Relaxed structures: Co2AgAl3

Films of Co2AgAl3 with (110) faces were cut to different thicknesses. Each has the bulk's composition, and bare surfaces. Indices refer to the conventional cell of the ordered crystal (P4/mmm). The in-plane lattice was held at the bulk's, and all atoms relaxed.

Co2AgAl3 (P4/mmm), relaxed in PBEsol:
{"group": "P4/mmm", "cell": {"a": 2.817, "c": 9.689}, "sites": [["Ag", "1a", 0, 0, 0], ["Al", "1d", 0.5, 0.5, 0.5], ["Al", "2h", 0.5, 0.5, 0.2063], ["Co", "2g", 0, 0, 0.3499]]}

The (110) surface of Co2AgAl3 (P4/mmm), 4.0 Å film, spin-polarized, relaxed in PBEsol:
12
Lattice="9.6893 0 0 0 3.9836 0 0 0 14.9918" pbc="T T F"
Al 4.845 0 6.439
Ag 0 1.992 6.44
Al 1.996 0 6.517
Al 7.693 0 6.517
Co 3.442 1.992 6.533
Co 6.248 1.992 6.533
Co 3.442 0 8.459
Co 6.248 0 8.459
Al 1.996 1.992 8.474
Al 7.693 1.992 8.474
Ag 0 0 8.552
Al 4.845 1.992 8.553

The (110) surface of Co2AgAl3 (P4/mmm), 6.0 Å film, relaxed in PBEsol:
18
Lattice="9.6893 0 0 0 3.9836 0 0 0 16.9836" pbc="T T F"
Al 2.05 0 6.439
Al 4.845 0 6.387
Al 7.639 0 6.439
Ag 0 1.992 6.462
Co 3.429 1.992 6.594
Co 6.261 1.992 6.594
Ag 0 0 8.492
Co 3.399 0 8.492
Co 6.29 0 8.492
Al 2.001 1.992 8.492
Al 4.845 1.992 8.492
Al 7.688 1.992 8.492
Co 3.429 1.992 10.39
Co 6.261 1.992 10.39
Al 2.05 0 10.544
Al 7.639 0 10.544
Ag 0 1.992 10.522
Al 4.845 0 10.596

The (110) surface of Co2AgAl3 (P4/mmm), 8.0 Å film, relaxed in PBEsol:
24
Lattice="9.6893 0 0 0 3.9836 0 0 0 18.9753" pbc="T T F"
Al 2.074 0 6.416
Al 4.845 0 6.363
Al 7.615 0 6.416
Ag 0 1.992 6.453
Co 3.45 1.992 6.604
Co 6.239 1.992 6.604
Ag 0 0 8.484
Co 3.386 0 8.521
Co 6.303 0 8.521
Al 2.004 1.992 8.458
Al 4.845 1.992 8.51
Al 7.685 1.992 8.458
Al 2.004 0 10.517
Al 4.845 0 10.466
Al 7.685 0 10.517
Ag 0 1.992 10.491
Co 3.386 1.992 10.455
Co 6.303 1.992 10.455
Co 3.45 0 12.372
Co 6.239 0 12.372
Ag 0 0 12.523
Al 2.074 1.992 12.559
Al 4.845 1.992 12.613
Al 7.615 1.992 12.559

The (110) surface of Co2AgAl3 (P4/mmm), 10.0 Å film, relaxed in PBEsol:
30
Lattice="9.6893 0 0 0 3.9836 0 0 0 20.9671" pbc="T T F"
Al 2.084 0 6.412
Al 4.845 0 6.356
Al 7.605 0 6.412
Ag 0 1.992 6.425
Co 3.462 1.992 6.614
Co 6.227 1.992 6.614
Al 2 1.992 8.447
Al 7.689 1.992 8.447
Ag 0 0 8.455
Co 3.393 0 8.539
Co 6.297 0 8.539
Al 4.845 1.992 8.525
Al 1.993 0 10.484
Al 4.845 0 10.484
Al 7.697 0 10.484
Ag 0 1.992 10.484
Co 3.367 1.992 10.484
Co 6.322 1.992 10.484
Co 3.393 0 12.428
Co 6.297 0 12.428
Al 4.845 1.992 12.442
Ag 0 0 12.512
Al 2 1.992 12.52
Al 7.689 1.992 12.52
Co 3.462 1.992 14.354
Co 6.227 1.992 14.354
Ag 0 1.992 14.542
Al 2.084 0 14.555
Al 4.845 0 14.611
Al 7.605 0 14.555
